NiIn6Bi2 (P-62m)

The starting structure is a calculated one from the Alexandria database (agm002295719).

Method
Structure relaxed by r2SCAN in our DFT code. Relaxed separately: PBEsol (our DFT code), the machine-learned potential PET-OMat-S and r2SCAN+rVV10 (our DFT code).

Computing times, on virtual CPUs of a shared AMD EPYC server
Method | k-points | One run
r2SCAN (our DFT code) | 4×4×7 | 69 s on 1 CPU
r2SCAN (VASP) | 4×4×7 | not given
PBEsol (our DFT code) | 4×4×7 | 42 s on 1 CPU
r2SCAN+rVV10 (our DFT code) | 4×4×7 | 38 s on 1 CPU
HSE06 (our DFT code) | 4×4×7 | 2.2 min on 4 CPUs
HISS (our DFT code) | 4×4×7 | 1.9 min on 4 CPUs
PET-OMat-S | n/a | under 1 s on 1 CPU
One run is the wall time to compute the 9-atom cell from scratch, at fixed geometry with those k-points, plus any analysis of its bands, orbitals and charges, which differs between methods.

The properties listed below are for a state with no moment on Ni. The density of states is a broadened average over interpolated bands, and can be 20% or more from the value at the Fermi level itself.

Structure
data_NiIn6Bi2
_symmetry_space_group_name_H-M 'P-62m'
_symmetry_Int_Tables_number 189
_cell_length_a 7.963
_cell_length_b 7.963
_cell_length_c 4.231
_cell_angle_alpha 90
_cell_angle_beta 90
_cell_angle_gamma 120
loop_
_atom_site_label
_atom_site_fract_x
_atom_site_fract_y
_atom_site_fract_z
Ni1 0 0 0
In1 0 0.3484 0
In2 0 0.7725 0.5
Bi1 0.3333 0.6667 0.5

Stability
At 0 K, PET-OMat-S finds no imaginary vibration in a supercell of 18 atoms.

Properties
Formation energy (eV/atom): r2SCAN gives −0.002, PBEsol gives −0.008, PET-OMat-S gives 0.004, r2SCAN+rVV10 gives −0.006
Volume per atom (Å³): r2SCAN gives 25.82, PBEsol gives 25.02, PET-OMat-S gives 26.70, r2SCAN+rVV10 gives 25.29
Bulk modulus (GPa): PET-OMat-S gives 47
Density of states at E_F (states/eV per atom): r2SCAN gives 0.40, PBEsol gives 0.42, r2SCAN+rVV10 gives 0.39
Highest phonon at Γ (cm⁻¹): PBEsol gives 156, PET-OMat-S gives 130

It has no band gap in r2SCAN. It has none in HSE06 or HISS either. With 6×6×10 k-points in place of 4×4×7, r2SCAN gives a density of states at E_F of 0.46 states/eV per atom.